Relaxed structures: AgCuSn

Films of AgCuSn with (001) faces were cut to different thicknesses. Each has the bulk's composition, and bare surfaces. The in-plane lattice was held at the bulk's, and all atoms relaxed.

The (001) surface of AgCuSn (I4/mmm), 6.6 Å film, relaxed in PBEsol:
6
Lattice="3.9771 0 0 0 3.9771 0 0 0 17.4942" pbc="T T F"
Sn 0 0 6.466
Cu 1.989 1.989 6.881
Ag 1.989 0 8.747
Ag 0 1.989 8.747
Cu 1.989 1.989 10.614
Sn 0 0 11.028

The (001) surface of AgCuSn (I4/mmm), 13.3 Å film, relaxed in PBEsol:
12
Lattice="3.9771 0 0 0 3.9771 0 0 0 24.12" pbc="T T F"
Sn 0 0 6.462
Cu 1.989 1.989 6.908
Ag 1.989 0 8.742
Ag 0 1.989 8.742
Cu 1.989 1.989 10.588
Sn 0 0 10.948
Sn 1.989 1.989 13.173
Cu 0 0 13.532
Ag 1.989 0 15.378
Ag 0 1.989 15.378
Cu 0 0 17.212
Sn 1.989 1.989 17.658

The (001) surface of AgCuSn (I4/mmm), 19.9 Å film, relaxed in PBEsol:
18
Lattice="3.9771 0 0 0 3.9771 0 0 0 30.7458" pbc="T T F"
Sn 0 0 6.413
Cu 1.989 1.989 6.895
Ag 1.989 0 8.719
Ag 0 1.989 8.719
Cu 1.989 1.989 10.551
Sn 0 0 10.956
Sn 1.989 1.989 13.136
Cu 0 0 13.551
Ag 1.989 0 15.373
Ag 0 1.989 15.373
Cu 0 0 17.195
Sn 1.989 1.989 17.61
Sn 0 0 19.79
Cu 1.989 1.989 20.194
Ag 1.989 0 22.027
Ag 0 1.989 22.027
Cu 1.989 1.989 23.851
Sn 0 0 24.333
